Relaxed structures: Rh2Co4CuAl7

Shear strain was applied to Rh2Co4CuAl7 between [100] and [010]. The strain is the decrease of the right angle between them, in hundredths of a radian. Indices refer to the conventional cell of the ordered crystal (Amm2). Only the atoms relaxed in the strained cells.

Rh2Co4CuAl7 (Amm2), +1.8% shear strain between [100] and [010], relaxed in PBEsol (Quantum ESPRESSO):
{"group": "C2", "cell": {"a": 4.096, "b": 28.704, "c": 2.872, "beta": 91.03}, "sites": [["Al", "2a", 0, 0.1432, 0], ["Al", "2a", 0, 0.2891, 0], ["Al", "2a", 0, 0.4254, 0], ["Al", "2a", 0, 0.5749, 0], ["Al", "2a", 0, 0.7157, 0], ["Al", "2a", 0, 0.8565, 0], ["Al", "2a", 0, 0.9951, 0], ["Co", "2b", 0, 0.3569, 0.5], ["Co", "2b", 0, 0.6449, 0.5], ["Co", "2b", 0, 0.7874, 0.5], ["Co", "2b", 0, 0.9253, 0.5], ["Cu", "2b", 0, 0.0697, 0.5], ["Rh", "2b", 0, 0.2166, 0.5], ["Rh", "2b", 0, 0.4994, 0.5]]}

Rh2Co4CuAl7 (Amm2), +3.6% shear strain between [100] and [010], relaxed in PBEsol (Quantum ESPRESSO):
{"group": "C2", "cell": {"a": 4.097, "b": 28.704, "c": 2.872, "beta": 92.06}, "sites": [["Al", "2a", 0, 0.1431, 0], ["Al", "2a", 0, 0.2891, 0], ["Al", "2a", 0, 0.4254, 0], ["Al", "2a", 0, 0.5749, 0], ["Al", "2a", 0, 0.7157, 0], ["Al", "2a", 0, 0.8565, 0], ["Al", "2a", 0, 0.995, 0], ["Co", "2b", 0, 0.357, 0.5], ["Co", "2b", 0, 0.645, 0.5], ["Co", "2b", 0, 0.7874, 0.5], ["Co", "2b", 0, 0.9253, 0.5], ["Cu", "2b", 0, 0.0696, 0.5], ["Rh", "2b", 0, 0.2166, 0.5], ["Rh", "2b", 0, 0.4994, 0.5]]}

Rh2Co4CuAl7 (Amm2), +5.4% shear strain between [100] and [010], relaxed in PBEsol (Quantum ESPRESSO):
{"group": "C2", "cell": {"a": 4.098, "b": 28.704, "c": 2.872, "beta": 93.09}, "sites": [["Al", "2a", 0, 0.1431, 0], ["Al", "2a", 0, 0.2891, 0], ["Al", "2a", 0, 0.4254, 0], ["Al", "2a", 0, 0.575, 0], ["Al", "2a", 0, 0.7158, 0], ["Al", "2a", 0, 0.8565, 0], ["Al", "2a", 0, 0.995, 0], ["Co", "2b", 0, 0.357, 0.5], ["Co", "2b", 0, 0.645, 0.5], ["Co", "2b", 0, 0.7874, 0.5], ["Co", "2b", 0, 0.9252, 0.5], ["Cu", "2b", 0, 0.0695, 0.5], ["Rh", "2b", 0, 0.2166, 0.5], ["Rh", "2b", 0, 0.4995, 0.5]]}
